Relaxed structures: GdOs2

Films of GdOs2 with (10-10) faces were cut to different thicknesses. Each has the bulk's composition, and bare surfaces. The in-plane lattice was held at the bulk's, and all atoms relaxed.

GdOs2 (P63/mmc), spin-polarized, relaxed in PBEsol:
{"group": "P6_3/mmc", "cell": {"a": 5.257, "c": 8.866}, "sites": [["Gd", "4f", "1/3", "2/3", 0.0654], ["Os", "2a", 0, 0, 0], ["Os", "6h", 0.1704, 0.3409, 0.75]]}

GdOs2 (P63/mmc), spin-polarized, relaxed in r2SCAN:
{"group": "P6_3/mmc", "cell": {"a": 5.286, "c": 8.969}, "sites": [["Gd", "4f", "1/3", "2/3", 0.0658], ["Os", "2a", 0, 0, 0], ["Os", "6h", 0.1704, 0.3408, 0.75]]}

The (10-10) surface of GdOs2 (P63/mmc), 4.6 Å film, spin-polarized, relaxed in PBEsol:
12
Lattice="5.2568 0 0 0 8.8665 0 0 0 16.1044" pbc="T T F"
Gd 0 0.402 6.384
Gd 0 4.031 6.384
Os 2.628 2.217 6.535
Os 1.171 6.65 7.561
Os 4.086 6.65 7.561
Os 2.628 0 8.052
Os 2.628 4.433 8.052
Os 1.171 2.217 8.544
Os 4.086 2.217 8.544
Os 2.628 6.65 9.569
Gd 0 4.836 9.72
Gd 0 8.464 9.72

The (10-10) surface of GdOs2 (P63/mmc), 4.6 Å film, spin-polarized, relaxed in r2SCAN:
12
Lattice="5.2856 0 0 0 8.9694 0 0 0 16.1044" pbc="T T F"
Gd 0 0.386 6.365
Gd 0 4.099 6.365
Os 2.643 2.242 6.549
Os 1.164 6.727 7.583
Os 4.122 6.727 7.583
Os 2.643 0 8.052
Os 2.643 4.485 8.052
Os 1.164 2.242 8.521
Os 4.122 2.242 8.521
Os 2.643 6.727 9.555
Gd 0 4.871 9.739
Gd 0 8.583 9.739

The (10-10) surface of GdOs2 (P63/mmc), 9.1 Å film, spin-polarized, relaxed in PBEsol:
24
Lattice="5.2568 0 0 0 8.8665 0 0 0 20.6577" pbc="T T F"
Gd 0 0.439 6.395
Gd 0 3.994 6.395
Os 2.628 2.217 6.606
Os 1.225 6.65 7.459
Os 4.032 6.65 7.459
Os 2.628 0.015 7.833
Os 2.628 4.418 7.833
Os 1.225 2.217 8.708
Os 4.032 2.217 8.708
Gd 0 5.014 9.637
Gd 0 8.286 9.637
Os 2.628 6.65 9.654
Gd 2.628 0.581 11.021
Os 0 2.217 11.004
Gd 2.628 3.853 11.021
Os 1.404 6.65 11.949
Os 3.853 6.65 11.949
Os 0 4.448 12.825
Os 0 8.851 12.825
Os 1.403 2.217 13.199
Os 3.854 2.217 13.199
Os 0 6.65 14.052
Gd 2.628 4.872 14.263
Gd 2.628 8.428 14.263

The (10-10) surface of GdOs2 (P63/mmc), 9.1 Å film, spin-polarized, relaxed in r2SCAN (doubtful):
24
Lattice="5.2856 0 0 0 8.9694 0 0 0 20.6577" pbc="T T F"
Gd 0 0.441 6.343
Gd 0 4.044 6.343
Os 2.643 2.242 6.619
Os 1.223 6.727 7.445
Os 4.063 6.727 7.445
Os 2.643 0.024 7.797
Os 2.643 4.46 7.797
Os 1.219 2.242 8.711
Os 4.067 2.242 8.711
Gd 0 5.068 9.623
Os 2.643 6.727 9.639
Gd 0 8.386 9.623
Gd 2.643 0.584 11.035
Os 0 2.242 11.019
Gd 2.643 3.901 11.035
Os 1.424 6.727 11.946
Os 3.862 6.727 11.946
Os 0 4.509 12.861
Os 0 8.945 12.861
Os 1.42 2.242 13.213
Os 3.866 2.242 13.213
Os 0 6.727 14.039
Gd 2.643 4.926 14.315
Gd 2.643 8.528 14.315

The (10-10) surface of GdOs2 (P63/mmc), 13.7 Å film, spin-polarized, relaxed in PBEsol:
36
Lattice="5.2568 0 0 0 8.8665 0 0 0 25.211" pbc="T T F"
Gd 0 0.445 6.383
Gd 0 3.988 6.383
Os 2.628 2.217 6.62
Os 1.238 6.65 7.456
Os 4.019 6.65 7.456
Os 2.628 0.027 7.807
Os 2.628 4.406 7.807
Os 1.218 2.217 8.733
Os 4.039 2.217 8.733
Gd 0 4.992 9.581
Gd 0 8.308 9.581
Os 2.628 6.65 9.676
Gd 2.628 0.599 11.044
Gd 2.628 3.834 11.044
Os 0 2.217 11.056
Os 1.335 6.65 11.857
Os 3.921 6.65 11.857
Os 0 0 12.606
Os 0 4.433 12.606
Os 1.335 2.217 13.354
Os 3.921 2.217 13.354
Gd 2.628 5.032 14.167
Os 0 6.65 14.156
Gd 2.628 8.268 14.167
Os 2.628 2.217 15.535
Gd 0 0.559 15.63
Gd 0 3.875 15.63
Os 1.218 6.65 16.478
Os 4.039 6.65 16.478
Os 2.628 4.461 17.404
Os 2.628 8.839 17.404
Os 1.238 2.217 17.755
Os 4.019 2.217 17.755
Os 2.628 6.65 18.591
Gd 0 4.878 18.828
Gd 0 8.422 18.828

The (10-10) surface of GdOs2 (P63/mmc), 13.7 Å film, spin-polarized, relaxed in r2SCAN:
36
Lattice="5.2856 0 0 0 8.9694 0 0 0 25.211" pbc="T T F"
Gd 0 0.445 6.311
Gd 0 4.04 6.311
Os 2.643 2.242 6.626
Os 1.24 6.727 7.423
Os 4.046 6.727 7.423
Os 2.643 0.034 7.755
Os 2.643 4.451 7.755
Os 1.21 2.242 8.725
Os 4.075 2.242 8.725
Gd 0 5.049 9.551
Gd 0 8.406 9.551
Os 2.643 6.727 9.651
Gd 2.643 0.607 11.034
Gd 2.643 3.878 11.034
Os 0 2.242 11.076
Os 1.347 6.727 11.846
Os 3.938 6.727 11.846
Os 0 0 12.606
Os 0 4.485 12.606
Os 1.347 2.242 13.365
Os 3.938 2.242 13.365
Os 0 6.727 14.135
Gd 2.643 5.091 14.177
Gd 2.643 8.363 14.177
Os 2.643 2.242 15.56
Gd 0 0.564 15.66
Gd 0 3.921 15.66
Os 1.21 6.727 16.486
Os 4.075 6.727 16.486
Os 2.643 4.518 17.456
Os 2.643 8.936 17.456
Os 1.24 2.242 17.788
Os 4.046 2.242 17.788
Os 2.643 6.727 18.585
Gd 0 4.93 18.9
Gd 0 8.524 18.9
